Computed properties of In2Al4P3Sb3 (P3m1)

The starting structure is that of AlSb (F-43m), with 1/3 of the Al replaced by In and 1/2 of the Sb replaced by P in one ordered arrangement.

r2SCAN: meta-GGA DFT (VASP), gave the structure
HSE06: hybrid DFT (VASP), at the r2SCAN geometry
PBEsol: plane-wave DFT (VASP), relaxed for itself
PET-OMAD-S: machine-learned potential, relaxed for itself

Computing times, on virtual CPUs of a shared Intel Xeon server
Method | k-points | One run
r2SCAN (VASP) | 7×7×1 | not given
r2SCAN (GPAW) | 7×7×1 | 2.8 min on 8 CPUs
PBEsol (VASP) | 7×7×1 | not given
TM (VASP) | 7×7×1 | not given
HSE12 (VASP) | 4×4×1 | not given
HSE06 (VASP) | 8×8×1 | not given
PET-OMAD-S | n/a | under 1 s on 1 CPU
One run is the wall time to compute the 12-atom cell from scratch, at fixed geometry with those k-points, plus any analysis of its bands, orbitals and charges, which differs between methods. HSE06 (VASP) takes its exact exchange from every second k-point along each axis.

Spin-orbit coupling is left out of the properties listed below, though the crystal holds Sb. The formation energy's elemental references include orthorhombic P.

Trigonal, P3m1 (No. 156), with a = 4.209 Å, c = 20.730 Å
Al 1a (0, 0, 0.9941), 1b (1/3, 2/3, 0.1408), 1b (1/3, 2/3, 0.6721), 1c (2/3, 1/3, 0.8479)
P 1b (1/3, 2/3, 0.0264), 1b (1/3, 2/3, 0.5584), 1a (0, 0, 0.8798)
In 1c (2/3, 1/3, 0.3230), 1a (0, 0, 0.5179)
Sb 1c (2/3, 1/3, 0.1881), 1a (0, 0, 0.3821), 1c (2/3, 1/3, 0.7194)

Band gap (eV): r2SCAN gives 0.04, HSE06 gives 0.27, PBEsol gives 0.00
Formation energy (eV/atom): r2SCAN gives −0.346, PBEsol gives −0.197, PET-OMAD-S gives −0.205
Volume per atom (Å³): r2SCAN gives 26.51, PBEsol gives 26.28, PET-OMAD-S gives 26.12

The r2SCAN gap is so narrow that the bands may be crossed or inverted.

At 0 K, PET-OMAD-S finds a vibration that is very soft or unstable.